Relaxed structures: Ge2BiInTe5

One point defect at a time was put into Ge2BiInTe5: Ge-on-In antisite; Te vacancy (site 4 of 5). The perfect cell has 36 atoms. Its lattice was held, and the atoms relaxed.

Ge2BiInTe5 (P3m1), relaxed in r2SCAN+rVV10 (our DFT code):
{"group": "P3m1", "cell": {"a": 4.232, "c": 17.539}, "sites": [["Bi", "1a", 0, 0, 0.1114], ["Ge", "1b", "1/3", "2/3", 0.3391], ["Ge", "1b", "1/3", "2/3", 0.6661], ["In", "1c", "2/3", "1/3", 0.8809], ["Te", "1a", 0, 0, 0.4186], ["Te", "1a", 0, 0, 0.7918], ["Te", "1b", "1/3", "2/3", 0.9902], ["Te", "1c", "2/3", "1/3", 0.2154], ["Te", "1c", "2/3", "1/3", 0.5864]]}

Ge2BiInTe5 (P3m1), relaxed in rVV10 (our DFT code):
{"group": "P3m1", "cell": {"a": 4.335, "c": 17.706}, "sites": [["Bi", "1c", "2/3", "1/3", 0.1118], ["Ge", "1a", 0, 0, 0.3433], ["Ge", "1a", 0, 0, 0.662], ["In", "1b", "1/3", "2/3", 0.8798], ["Te", "1a", 0, 0, 0.9919], ["Te", "1b", "1/3", "2/3", 0.216], ["Te", "1b", "1/3", "2/3", 0.5819], ["Te", "1c", "2/3", "1/3", 0.4233], ["Te", "1c", "2/3", "1/3", 0.79]]}

Ge2BiInTe5 (P3m1), relaxed in LDA (CP2K):
{"group": "P3m1", "cell": {"a": 4.202, "c": 16.934}, "sites": [["Bi", "1a", 0, 0, 0.8867], ["Ge", "1b", "1/3", "2/3", 0.3359], ["Ge", "1b", "1/3", "2/3", 0.6585], ["In", "1c", "2/3", "1/3", 0.1212], ["Te", "1a", 0, 0, 0.2151], ["Te", "1a", 0, 0, 0.5752], ["Te", "1b", "1/3", "2/3", 0.0103], ["Te", "1c", "2/3", "1/3", 0.4191], ["Te", "1c", "2/3", "1/3", 0.778]]}

A neutral Ge-on-In antisite in Ge2BiInTe5 (P3m1), 36-atom cell, relaxed in r2SCAN+rVV10 (our DFT code):
{"group": "P3m1", "cell": {"a": 8.463, "c": 17.539}, "sites": [["Bi", "1c", "2/3", "1/3", 0.9022], ["Bi", "3d", 0.1677, 0.3354, 0.8857], ["Ge", "1a", 0, 0, 0.1246], ["Ge", "1b", "1/3", "2/3", 0.3321], ["Ge", "1b", "1/3", "2/3", 0.6647], ["Ge", "3d", 0.3337, 0.1669, 0.3328], ["Ge", "3d", 0.3344, 0.1672, 0.6601], ["In", "3d", 0.5002, 0.0003, 0.1178], ["Te", "1a", 0, 0, 0.4121], ["Te", "1a", 0, 0, 0.7841], ["Te", "1b", "1/3", "2/3", 0.0116], ["Te", "1c", "2/3", "1/3", 0.2077], ["Te", "1c", "2/3", "1/3", 0.5802], ["Te", "3d", 0.0005, 0.5003, 0.4122], ["Te", "3d", 0.163, 0.3259, 0.2074], ["Te", "3d", 0.1671, 0.3341, 0.5822], ["Te", "3d", 0.3336, 0.1668, 0.0096], ["Te", "3d", 0.5026, 0.0052, 0.7856]]}

A neutral Ge-on-In antisite in Ge2BiInTe5 (P3m1), 36-atom cell, relaxed in rVV10 (our DFT code):
{"group": "P3m1", "cell": {"a": 8.671, "c": 17.706}, "sites": [["Bi", "1c", "2/3", "1/3", 0.8982], ["Bi", "3d", 0.1672, 0.3344, 0.8864], ["Ge", "1a", 0, 0, 0.1232], ["Ge", "1b", "1/3", "2/3", 0.3365], ["Ge", "1b", "1/3", "2/3", 0.6595], ["Ge", "3d", 0.3336, 0.1668, 0.3377], ["Ge", "3d", 0.3349, 0.1675, 0.6561], ["In", "3d", 0.0004, 0.5002, 0.1196], ["Te", "1a", 0, 0, 0.4176], ["Te", "1a", 0, 0, 0.7838], ["Te", "1b", "1/3", "2/3", 0.0093], ["Te", "1c", "2/3", "1/3", 0.2094], ["Te", "1c", "2/3", "1/3", 0.5754], ["Te", "3d", 0.0011, 0.5006, 0.4174], ["Te", "3d", 0.1624, 0.3249, 0.2088], ["Te", "3d", 0.1671, 0.3341, 0.5773], ["Te", "3d", 0.3346, 0.1673, 0.0076], ["Te", "3d", 0.5018, 0.0036, 0.7848]]}

A neutral Ge-on-In antisite in Ge2BiInTe5 (P3m1), 36-atom cell, relaxed in LDA (CP2K):
{"group": "P3m1", "cell": {"a": 8.403, "c": 16.934}, "sites": [["Bi", "1c", "2/3", "1/3", 0.8972], ["Bi", "3d", 0.167, 0.334, 0.885], ["Ge", "1a", 0, 0, 0.125], ["Ge", "1b", "1/3", "2/3", 0.3339], ["Ge", "1b", "1/3", "2/3", 0.6624], ["Ge", "3d", 0.3336, 0.1668, 0.3354], ["Ge", "3d", 0.335, 0.1675, 0.6577], ["In", "3d", 0.5, 0, 0.1202], ["Te", "1a", 0, 0, 0.4182], ["Te", "1a", 0, 0, 0.7777], ["Te", "1b", "1/3", "2/3", 0.0114], ["Te", "1c", "2/3", "1/3", 0.2145], ["Te", "1c", "2/3", "1/3", 0.5737], ["Te", "3d", 0.002, 0.501, 0.418], ["Te", "3d", 0.1623, 0.3245, 0.2134], ["Te", "3d", 0.1674, 0.3348, 0.5762], ["Te", "3d", 0.3323, 0.1661, 0.0101], ["Te", "3d", 0.5023, 0.0046, 0.7793]]}

A neutral Te vacancy (site 4 of 5) in Ge2BiInTe5 (P3m1), 36-atom cell, relaxed in r2SCAN+rVV10 (our DFT code):
{"group": "P3m1", "cell": {"a": 8.463, "c": 17.539}, "sites": [["Bi", "1c", "2/3", "1/3", 0.8852], ["Bi", "3d", 0.15, 0.3001, 0.8873], ["Ge", "1b", "1/3", "2/3", 0.3317], ["Ge", "1b", "1/3", "2/3", 0.6623], ["Ge", "3d", 0.3336, 0.1668, 0.3322], ["Ge", "3d", 0.3346, 0.1673, 0.6661], ["In", "1a", 0, 0, 0.118], ["In", "3d", 0.0083, 0.5042, 0.1157], ["Te", "1a", 0, 0, 0.4124], ["Te", "1b", "1/3", "2/3", 0.0024], ["Te", "1c", "2/3", "1/3", 0.2027], ["Te", "1c", "2/3", "1/3", 0.5867], ["Te", "3d", 0.0009, 0.5004, 0.4118], ["Te", "3d", 0.0051, 0.5025, 0.7894], ["Te", "3d", 0.1665, 0.3329, 0.5844], ["Te", "3d", 0.1665, 0.3331, 0.2075], ["Te", "3d", 0.3319, 0.1659, 0.0103]]}

A neutral Te vacancy (site 4 of 5) in Ge2BiInTe5 (P3m1), 36-atom cell, relaxed in rVV10 (our DFT code):
{"group": "P3m1", "cell": {"a": 8.671, "c": 17.706}, "sites": [["Bi", "1c", "2/3", "1/3", 0.8851], ["Bi", "3d", 0.1523, 0.3046, 0.887], ["Ge", "1b", "1/3", "2/3", 0.337], ["Ge", "1b", "1/3", "2/3", 0.6581], ["Ge", "3d", 0.3341, 0.167, 0.3374], ["Ge", "3d", 0.3359, 0.1679, 0.6611], ["In", "1a", 0, 0, 0.1196], ["In", "3d", 0.0067, 0.5034, 0.1175], ["Te", "1a", 0, 0, 0.4177], ["Te", "1b", "1/3", "2/3", 0.9982], ["Te", "1c", "2/3", "1/3", 0.2054], ["Te", "1c", "2/3", "1/3", 0.5804], ["Te", "3d", 0.001, 0.5005, 0.4176], ["Te", "3d", 0.0042, 0.5021, 0.7874], ["Te", "3d", 0.1662, 0.3324, 0.5796], ["Te", "3d", 0.1667, 0.3334, 0.2093], ["Te", "3d", 0.3326, 0.1663, 0.008]]}

A neutral Te vacancy (site 4 of 5) in Ge2BiInTe5 (P3m1), 36-atom cell, relaxed in LDA (CP2K):
{"group": "P3m1", "cell": {"a": 8.403, "c": 16.934}, "sites": [["Bi", "1c", "2/3", "1/3", 0.8841], ["Bi", "3d", 0.1508, 0.3017, 0.8852], ["Ge", "1b", "1/3", "2/3", 0.3343], ["Ge", "1b", "1/3", "2/3", 0.6596], ["Ge", "3d", 0.3343, 0.1672, 0.3346], ["Ge", "3d", 0.3382, 0.1691, 0.6631], ["In", "1a", 0, 0, 0.1201], ["In", "3d", 0.0083, 0.5042, 0.1179], ["Te", "1a", 0, 0, 0.418], ["Te", "1b", "1/3", "2/3", 0.9996], ["Te", "1c", "2/3", "1/3", 0.2099], ["Te", "1c", "2/3", "1/3", 0.5789], ["Te", "3d", 0.0011, 0.5005, 0.4177], ["Te", "3d", 0.0044, 0.5022, 0.7824], ["Te", "3d", 0.1661, 0.3322, 0.5786], ["Te", "3d", 0.1668, 0.3335, 0.2139], ["Te", "3d", 0.3331, 0.1665, 0.0106]]}
